Relaxed structures: WGeSi2O8

A uniaxial stress strained WGeSi2O8 along [010]. Positive strain is tensile. Indices refer to the conventional cell of the ordered crystal (C2/m). The atoms and the rest of the lattice relaxed, so that the only stress is the imposed one.

WGeSi2O8 (C2/m), -0.5% uniaxial strain along [010], relaxed in PBEsol (VASP):
{"group": "C2/m", "cell": {"a": 8.732, "b": 5.788, "c": 4.365, "beta": 91.43}, "sites": [["Ge", "2b", 0, 0.5, 0], ["O", "4i", 0.1542, 0, 0.6792], ["O", "4i", 0.1612, 0.5, 0.6878], ["O", "8j", 0.1051, 0.2603, 0.208], ["Si", "4f", 0.25, 0.25, 0.5], ["W", "2a", 0, 0, 0]]}

WGeSi2O8 (C2/m), +0.5% uniaxial strain along [010], relaxed in PBEsol (VASP):
{"group": "C2/m", "cell": {"a": 8.706, "b": 5.846, "c": 4.352, "beta": 91.61}, "sites": [["Ge", "2b", 0, 0.5, 0], ["O", "4i", 0.1542, 0, 0.6795], ["O", "4i", 0.1609, 0.5, 0.6873], ["O", "8j", 0.105, 0.2597, 0.2073], ["Si", "4f", 0.25, 0.25, 0.5], ["W", "2a", 0, 0, 0]]}

WGeSi2O8 (C2/m), +1% uniaxial strain along [010], relaxed in PBEsol (VASP):
{"group": "C2/m", "cell": {"a": 8.693, "b": 5.875, "c": 4.346, "beta": 91.7}, "sites": [["Ge", "2b", 0, 0.5, 0], ["O", "4i", 0.1542, 0, 0.6797], ["O", "4i", 0.1607, 0.5, 0.687], ["O", "8j", 0.1049, 0.2594, 0.207], ["Si", "4f", 0.25, 0.25, 0.5], ["W", "2a", 0, 0, 0]]}

WGeSi2O8 (C2/m), +1% uniaxial strain along [010], other dimensions held, relaxed in PBEsol (VASP):
{"group": "C2/m", "cell": {"a": 8.719, "b": 5.875, "c": 4.358, "beta": 91.52}, "sites": [["Ge", "2b", 0, 0.5, 0], ["O", "4i", 0.1544, 0, 0.68], ["O", "4i", 0.1608, 0.5, 0.6866], ["O", "8j", 0.1048, 0.259, 0.2071], ["Si", "4f", 0.25, 0.25, 0.5], ["W", "2a", 0, 0, 0]]}
